Relaxed structures: PdAl

In PdAl, every Pd atom was replaced by Ag or Pt. Each began in the structure of PdAl, and the atoms and the lattice relaxed within its symmetry.

PdAl (P213), relaxed in optB86b-vdW (VASP):
{"group": "P2_13", "cell": {"a": 4.877}, "sites": [["Al", "4a", 0.1558, 0.3442, 0.6558], ["Pd", "4a", 0.1479, 0.1479, 0.1479]]}

AgAl (P213), unstable to distortion according to a learned potential, relaxed in PBEsol (our DFT code):
{"group": "P2_13", "cell": {"a": 5.078}, "sites": [["Ag", "4a", 0.1508, 0.1508, 0.1508], ["Al", "4a", 0.1498, 0.3502, 0.6498]]}

AgAl (P213), unstable to distortion according to a learned potential, relaxed in optB86b-vdW (VASP):
{"group": "P2_13", "cell": {"a": 5.116}, "sites": [["Ag", "4a", 0.1514, 0.1514, 0.1514], ["Al", "4a", 0.1496, 0.3504, 0.6496]]}

PtAl (P213), relaxed in optB86b-vdW (VASP):
{"group": "P2_13", "cell": {"a": 4.895}, "sites": [["Al", "4a", 0.1561, 0.3439, 0.6561], ["Pt", "4a", 0.1555, 0.1555, 0.1555]]}

PtAl (P213), relaxed in PBE (SIESTA):
{"group": "P2_13", "cell": {"a": 4.928}, "sites": [["Al", "4a", 0.1562, 0.3438, 0.6562], ["Pt", "4a", 0.1544, 0.1544, 0.1544]]}

AgAl (P213), held on the lattice of PdAl, relaxed in PBEsol (our DFT code):
{"group": "P2_13", "cell": {"a": 4.85}, "sites": [["Ag", "4a", 0.1516, 0.1516, 0.1516], ["Al", "4a", 0.1504, 0.3496, 0.6504]]}

AgAl (P213), held on the lattice of PdAl, relaxed in optB86b-vdW (VASP):
{"group": "P2_13", "cell": {"a": 4.877}, "sites": [["Ag", "4a", 0.152, 0.152, 0.152], ["Al", "4a", 0.1503, 0.3497, 0.6503]]}

AgAl (P213), held on the lattice of PdAl, relaxed in r2SCAN (our DFT code):
{"group": "P2_13", "cell": {"a": 4.866}, "sites": [["Ag", "4a", 0.1515, 0.1515, 0.1515], ["Al", "4a", 0.1498, 0.3502, 0.6498]]}

AgAl (P213), held on the lattice of PdAl, relaxed in PBE (SIESTA):
{"group": "P2_13", "cell": {"a": 4.915}, "sites": [["Ag", "4a", 0.1515, 0.1515, 0.1515], ["Al", "4a", 0.1503, 0.3497, 0.6503]]}
